Relaxed structures: BeZnO2

In BeZnO2, a fraction x of the Zn atoms was replaced by Cd. Every composition used one cell of 8 atoms with 2 of these sites, and the atoms and the lattice relaxed.

BeZnO2 (Pmn21), relaxed in PBEsol (VASP):
{"group": "Pmn2_1", "cell": {"a": 2.901, "b": 5.347, "c": 4.673}, "sites": [["Be", "2a", 0, 0.4191, 0.3071], ["O", "2a", 0, 0.1258, 0.2238], ["O", "2a", 0, 0.4545, 0.6669], ["Zn", "2a", 0, 0.1085, 0.8021]]}

BeCdO2 (Pmn21), relaxed in PBEsol (VASP):
{"group": "Pmn2_1", "cell": {"a": 2.969, "b": 5.996, "c": 4.652}, "sites": [["Be", "2a", 0, 0.4173, 0.3005], ["Cd", "2a", 0, 0.1328, 0.7832], ["O", "2a", 0, 0.1452, 0.2654], ["O", "2a", 0, 0.4844, 0.651]]}
